Relaxed structures: SnGeSb2Te5

Films of SnGeSb2Te5 with (010) faces were cut to different thicknesses. Each has the bulk's composition, and bare surfaces. Indices refer to the conventional cell of the ordered crystal (Cm). The in-plane lattice was held at the bulk's, and all atoms relaxed.

SnGeSb2Te5 (Cm), relaxed in PBE (VASP):
{"group": "Cm", "cell": {"a": 13.794, "b": 6.214, "c": 9.739, "beta": 134.03}, "sites": [["Ge", "2a", 0.4837, 0, 0.9753], ["Sb", "2a", 0.191, 0.5, 0.8087], ["Sb", "2a", 0.3159, 0, 0.2079], ["Sn", "2a", 0.0885, 0, 0.3655], ["Te", "2a", 0.1007, 0.5, 0.4052], ["Te", "2a", 0.2144, 0, 0.82], ["Te", "2a", 0.2982, 0.5, 0.2035], ["Te", "2a", 0.4084, 0, 0.622], ["Te", "2a", 0.4992, 0.5, 0.9918]]}

The (010) surface of SnGeSb2Te5 (Cm), 6.2 Å film, relaxed in PBE (VASP):
18
Lattice="9.9178 0.0002 0 -0.1494 9.7383 0 0 0 16.1071" pbc="T T F"
Te 0.771 6.941 6.203
Te 4.875 4.748 6.542
Te 6.803 8.916 6.51
Te 2.857 1.061 6.615
Te 8.834 2.969 6.584
Sn 3.929 7.605 6.619
Sb 7.994 5.867 6.69
Sb 1.833 3.923 6.817
Ge -0.009 9.584 6.848
Ge 5.025 4.715 9.259
Sb 6.718 8.792 9.291
Sb 3.11 0.997 9.417
Sn 8.962 2.736 9.488
Te 7.741 5.93 9.492
Te 3.8 7.838 9.523
Te 1.919 4.047 9.597
Te 9.759 9.617 9.565
Te 5.804 2.072 9.904

The (010) surface of SnGeSb2Te5 (Cm), 9.3 Å film, relaxed in PBE (VASP):
27
Lattice="9.9178 0.0002 0 -0.1494 9.7383 0 0 0 19.2142" pbc="T T F"
Te 0.697 7.012 6.121
Te 2.719 0.976 6.56
Te 8.907 3.077 6.571
Sb 1.791 3.726 6.621
Sb 7.897 5.985 6.572
Sn 4.054 7.565 6.588
Te 6.784 8.821 6.572
Te 4.918 4.808 6.68
Ge -0.01 9.547 6.78
Sb 3.117 1.078 9.607
Te 5.863 2.036 9.607
Sn 9.024 2.829 9.607
Te 1.934 4.05 9.607
Ge 5.106 4.747 9.607
Te 7.816 5.934 9.607
Te 3.754 7.841 9.607
Sb 6.73 8.767 9.607
Te 9.755 9.655 9.607
Ge -0.01 9.547 12.434
Te 4.918 4.808 12.534
Te 8.907 3.077 12.643
Sb 1.791 3.726 12.593
Sb 7.897 5.985 12.642
Sn 4.054 7.565 12.626
Te 6.784 8.821 12.642
Te 2.719 0.976 12.654
Te 0.697 7.012 13.093

The (010) surface of SnGeSb2Te5 (Cm), 12.4 Å film, relaxed in PBE (VASP):
36
Lattice="9.9178 0.0002 0 -0.1494 9.7383 0 0 0 22.3213" pbc="T T F"
Te 0.759 6.964 6.141
Te 8.869 2.978 6.424
Te 6.806 8.886 6.392
Te 2.82 1.056 6.515
Te 4.879 4.755 6.467
Sn 3.971 7.588 6.516
Sb 8.007 5.857 6.592
Sb 1.826 3.884 6.735
Ge -0.015 9.604 6.787
Ge 5.029 4.703 9.217
Sb 6.729 8.797 9.207
Sb 3.106 1.016 9.361
Sn 8.96 2.774 9.399
Te 7.712 5.919 9.433
Te 3.804 7.841 9.444
Te 9.744 9.661 9.529
Te 1.905 4.032 9.555
Te 5.816 2.044 9.756
Te 0.782 6.913 12.565
Te 4.86 4.792 12.793
Te 6.789 8.901 12.766
Te 2.828 1.049 12.889
Te 8.838 2.972 12.877
Sn 3.926 7.643 12.922
Sb 7.99 5.886 12.961
Sb 1.845 3.927 13.115
Ge -0.005 9.572 13.104
Ge 5.018 4.735 15.534
Sb 6.711 8.753 15.586
Sb 3.123 0.987 15.729
Sn 9.004 2.719 15.805
Te 7.704 5.926 15.807
Te 1.922 4.016 15.929
Te 3.835 7.847 15.897
Te 9.764 9.624 15.854
Te 5.792 2.095 16.181
